Fe6SiO8 (P63mc)

The starting structure is that of Sn6SiO8 (P63mc), with Sn replaced by Fe.

VASP relaxed the atoms and the lattice in PBE+U, with PBE PAW potentials (O, Si, Fe_pv), a 520 eV cutoff, Gaussian smearing of 0.05 eV, U = 5.3 eV on Fe d and 4×4×2 k-points along the computed cell's own vectors. r2SCAN was run once at that geometry, with no U, from the same starting spins. The spins are collinear and spin–orbit coupling is left out, so no moment has an orbital part. An atom's moment is the part within a sphere round it, so the atoms' moments needn't add up to the cell's. In a test, such moments on V to Ni lay typically 0.2 to 0.4 μB from measured ordered moments. In a test, a search of spin orders like the one below ended with antiparallel spins for three in four known antiferromagnets, and with parallel ones for seven in eight ferromagnets.

Computing times, on virtual CPUs of a shared Intel Xeon server
Method | k-points | Work | Runs | Total CPU time
PBE+U (VASP) | 4×4×2 | 1 cell of 30 atoms, relaxed | 11 | 16 h
r2SCAN (VASP) | 4×4×2 | 1 cell of 30 atoms, fixed geometry | 1 | 7.9 h
A total includes any relaxation, mostly from another method's geometry, and further runs for band edges, spin states, other properties or references, whose cells and meshes can differ.

A machine-learned potential finds that the relaxed structure, once disturbed, distorts and gains about 270 meV per atom or more. The atoms moved far, or the cell changed much in shape, as it relaxed. So its bonds may not be those of the starting structure. The PBE+U formation energy is against the pure elements, each relaxed by the same method but with no U on Fe. It includes the fitted corrections of Wang et al. (2021) that the Materials Project uses: −0.687 eV for each O and −2.256 eV for each Fe. In a test on known compounds, such values lay typically 0.05 eV per atom from measured enthalpies, and over 0.18 in one case of ten. It doesn't show whether the crystal is stable against other compounds.

The crystal is hexagonal (P63mc). Its 30-atom cell in POSCAR format:
Fe6SiO8
1.0
6.7712 0 0
-3.3856 5.864 0
0 0 11.4775
O Si Fe
16 2 12
Direct
0.6731 0.8366 0.9048
0.466 0.932 0.5546
0.6667 0.3333 0.7008
0.068 0.534 0.5546
0.8366 0.1634 0.4048
0.932 0.466 0.0546
0.3333 0.6667 0.2008
0.1634 0.3269 0.9048
0.3269 0.1634 0.4048
0.6667 0.3333 0.2405
0.3333 0.6667 0.7405
0.534 0.466 0.0546
0.1634 0.8366 0.9048
0.534 0.068 0.0546
0.466 0.534 0.5546
0.8366 0.6731 0.4048
0.3333 0.6667 0.6
0.6667 0.3333 0.1
0.3941 0.197 0.5697
0.4816 0.5184 0.8513
0.9633 0.4816 0.3513
0.197 0.803 0.0697
0.803 0.197 0.5697
0.5184 0.4816 0.3513
0.6059 0.803 0.0697
0.5184 0.0367 0.3513
0.4816 0.9633 0.8513
0.0367 0.5184 0.8513
0.197 0.3941 0.0697
0.803 0.6059 0.5697

Spin moments in μB, in the same order of atoms:
PBE+U: −0.02 0.04 0.05 0.04 −0.02 0.04 0.05 −0.02 −0.02 −0.06 −0.06 0.04 −0.02 0.04 0.04 −0.02 0.02 0.02 3.70 −3.69 −3.69 3.70 3.70 −3.69 3.70 −3.69 −3.69 −3.69 3.70 3.70
r2SCAN: 0.06 −0.06 −0.12 −0.06 0.06 −0.06 −0.12 0.06 0.06 0.10 0.10 −0.06 0.06 −0.06 −0.06 0.06 −0.02 −0.02 −3.58 3.55 3.55 −3.58 −3.58 3.55 −3.58 3.55 3.55 3.55 −3.58 −3.58

Property | Method and value
Net spin moment of the 30-atom cell | PBE+U gives 0.00 μB, r2SCAN gives 0.06 μB
Formation energy | PBE+U gives −1.488 eV/atom
Volume | PBE+U gives 15.19 Å³ per atom

In PBE+U the state given has antiparallel spins that cancel, and a gap at the computed k-points. Its spins started with sizes of 5 μB on Fe. The crystal was first relaxed from a start with parallel spins, and two other patterns of signs were then tried at that geometry. The lower lay 20 meV per atom of Fe below the first state, so it was relaxed in its turn and is the one given. The first had parallel spins, with a net moment of 48.00 μB for this cell. An order that wasn't tried may lie lower. The relaxation kept the symmetry of the atoms and their starting spins. Any distortions of under 0.02 Å were then averaged out.